Relaxed structures: FePd

Films of FePd with (11-20) faces were cut to different thicknesses. Each has the bulk's composition, and bare surfaces. Indices refer to the conventional cell of the ordered crystal (R-3m). On the cubic axes of the simpler crystal in which Fe and Pd aren't told apart, (11-20) is of the type {110}. The in-plane lattice was held at the bulk's, and all atoms relaxed.

The (11-20) surface of FePd (R-3m), 5.4 Å film, spin-polarized, relaxed in PBE:
8
Lattice="4.6277 0.003 0 -1.5987 4.4272 0 0 0 17.0807" pbc="T T F"
Pd 2.314 0.001 6.484
Fe -0.799 2.214 6.816
Fe 0 0 7.837
Pd 1.514 2.215 7.823
Fe -0.799 2.214 9.244
Pd 2.314 0.001 9.257
Fe 0 0 10.264
Pd 1.514 2.215 10.597

The (11-20) surface of FePd (R-3m), 6.8 Å film, spin-polarized, relaxed in PBE:
10
Lattice="4.6277 0.003 0 -1.5987 4.4272 0 0 0 18.4409" pbc="T T F"
Pd 2.314 0.001 6.503
Fe -0.799 2.214 6.758
Pd 1.514 2.215 7.809
Fe 0 0 7.883
Pd 2.314 0.001 9.22
Fe -0.799 2.214 9.22
Fe 0 0 10.558
Pd 1.514 2.215 10.631
Fe -0.799 2.214 11.682
Pd 2.314 0.001 11.937

The (11-20) surface of FePd (R-3m), 8.2 Å film, spin-polarized, relaxed in PBE:
12
Lattice="4.6277 0.003 0 -1.5987 4.4272 0 0 0 19.8011" pbc="T T F"
Pd 2.314 0.001 6.483
Fe -0.799 2.214 6.789
Pd 1.514 2.215 7.812
Fe 0 0 7.881
Pd 2.314 0.001 9.214
Fe -0.799 2.214 9.223
Fe 0 0 10.578
Pd 1.514 2.215 10.587
Fe -0.799 2.214 11.92
Pd 2.314 0.001 11.989
Fe 0 0 13.012
Pd 1.514 2.215 13.318

The (11-20) surface of FePd (R-3m), 9.5 Å film, spin-polarized, relaxed in PBE:
14
Lattice="4.6277 0.003 0 -1.5987 4.4272 0 0 0 21.1613" pbc="T T F"
Pd 2.314 0.001 6.503
Fe -0.799 2.214 6.798
Pd 1.514 2.215 7.804
Fe 0 0 7.894
Pd 2.314 0.001 9.221
Fe -0.799 2.214 9.242
Fe 0 0 10.581
Pd 1.514 2.215 10.581
Pd 2.314 0.001 11.94
Fe -0.799 2.214 11.919
Fe 0 0 13.267
Pd 1.514 2.215 13.358
Fe -0.799 2.214 14.363
Pd 2.314 0.001 14.658
